Relaxed structures: TiZrCN

In TiZrCN, every Zr atom was replaced by Mo or Hf. Each began in the structure of TiZrCN, and the atoms and the lattice relaxed within its symmetry.

TiZrCN (P4/mmm), relaxed in r2SCAN (VASP):
{"group": "P4/mmm", "cell": {"a": 3.158, "c": 4.522}, "sites": [["C", "1b", 0, 0, 0.5], ["N", "1c", 0.5, 0.5, 0], ["Ti", "1d", 0.5, 0.5, 0.5], ["Zr", "1a", 0, 0, 0]]}

TiZrCN (P4/mmm), relaxed in LDA (GPAW):
{"group": "P4/mmm", "cell": {"a": 3.108, "c": 4.442}, "sites": [["C", "1b", 0, 0, 0.5], ["N", "1c", 0.5, 0.5, 0], ["Ti", "1d", 0.5, 0.5, 0.5], ["Zr", "1a", 0, 0, 0]]}

TiZrCN (P4/mmm), relaxed in optB88-vdW (SIESTA):
{"group": "P4/mmm", "cell": {"a": 3.171, "c": 4.533}, "sites": [["C", "1b", 0, 0, 0.5], ["N", "1c", 0.5, 0.5, 0], ["Ti", "1d", 0.5, 0.5, 0.5], ["Zr", "1a", 0, 0, 0]]}

TiMoCN (P4/mmm), unstable to distortion according to a learned potential, relaxed in r2SCAN (VASP):
{"group": "P4/mmm", "cell": {"a": 3.058, "c": 4.287}, "sites": [["C", "1b", 0, 0, 0.5], ["Mo", "1a", 0, 0, 0], ["N", "1c", 0.5, 0.5, 0], ["Ti", "1d", 0.5, 0.5, 0.5]]}

TiMoCN (P4/mmm), unstable to distortion according to a learned potential, relaxed in PBEsol (VASP):
{"group": "P4/mmm", "cell": {"a": 3.032, "c": 4.258}, "sites": [["C", "1b", 0, 0, 0.5], ["Mo", "1a", 0, 0, 0], ["N", "1c", 0.5, 0.5, 0], ["Ti", "1d", 0.5, 0.5, 0.5]]}

TiMoCN (P4/mmm), unstable to distortion according to a learned potential, relaxed in optB88-vdW (SIESTA):
{"group": "P4/mmm", "cell": {"a": 3.073, "c": 4.308}, "sites": [["C", "1b", 0, 0, 0.5], ["Mo", "1a", 0, 0, 0], ["N", "1c", 0.5, 0.5, 0], ["Ti", "1d", 0.5, 0.5, 0.5]]}

TiHfCN (P4/mmm), relaxed in r2SCAN (VASP):
{"group": "P4/mmm", "cell": {"a": 3.127, "c": 4.481}, "sites": [["C", "1b", 0, 0, 0.5], ["Hf", "1a", 0, 0, 0], ["N", "1c", 0.5, 0.5, 0], ["Ti", "1d", 0.5, 0.5, 0.5]]}

TiHfCN (P4/mmm), relaxed in optB88-vdW (SIESTA):
{"group": "P4/mmm", "cell": {"a": 3.147, "c": 4.503}, "sites": [["C", "1b", 0, 0, 0.5], ["Hf", "1a", 0, 0, 0], ["N", "1c", 0.5, 0.5, 0], ["Ti", "1d", 0.5, 0.5, 0.5]]}

TiMoCN (P4/mmm), held on the lattice of TiZrCN, relaxed in r2SCAN (VASP):
{"group": "P4/mmm", "cell": {"a": 3.158, "c": 4.522}, "sites": [["C", "1b", 0, 0, 0.5], ["Mo", "1a", 0, 0, 0], ["N", "1c", 0.5, 0.5, 0], ["Ti", "1d", 0.5, 0.5, 0.5]]}

TiMoCN (P4/mmm), held on the lattice of TiZrCN, relaxed in PBEsol (VASP):
{"group": "P4/mmm", "cell": {"a": 3.136, "c": 4.479}, "sites": [["C", "1b", 0, 0, 0.5], ["Mo", "1a", 0, 0, 0], ["N", "1c", 0.5, 0.5, 0], ["Ti", "1d", 0.5, 0.5, 0.5]]}

TiMoCN (P4/mmm), held on the lattice of TiZrCN, relaxed in LDA (GPAW):
{"group": "P4/mmm", "cell": {"a": 3.108, "c": 4.442}, "sites": [["C", "1b", 0, 0, 0.5], ["Mo", "1a", 0, 0, 0], ["N", "1c", 0.5, 0.5, 0], ["Ti", "1d", 0.5, 0.5, 0.5]]}

TiMoCN (P4/mmm), held on the lattice of TiZrCN, relaxed in optB88-vdW (SIESTA):
{"group": "P4/mmm", "cell": {"a": 3.171, "c": 4.534}, "sites": [["C", "1b", 0, 0, 0.5], ["Mo", "1a", 0, 0, 0], ["N", "1c", 0.5, 0.5, 0], ["Ti", "1d", 0.5, 0.5, 0.5]]}
